Relaxed structures from a DFT study of SiGe (F-43m) with Sn on 6.25% of the Si sites (1.5×10²¹ cm⁻³); ordered alloy, periodic array of neutral dopants, at the undoped r2SCAN lattice

They can include metastable forms, forms that only their symmetry keeps from distorting, and reference structures, such as a clean host or a free molecule. Many lattices were held, and may come from another functional.

A doped cell (Ge16SnSi15), relaxed in r2SCAN on the undoped crystal's lattice:
{"group": "I-43m", "cell": {"a": 11.094}, "sites": [["Ge", "8c", 0.1336, 0.1336, 0.8664], ["Ge", "24g", 0.1236, 0.1236, 0.375], ["Si", "6b", 0, 0, 0.5], ["Si", "24g", 0.0003, 0.2523, 0.7477], ["Sn", "2a", 0, 0, 0]]}
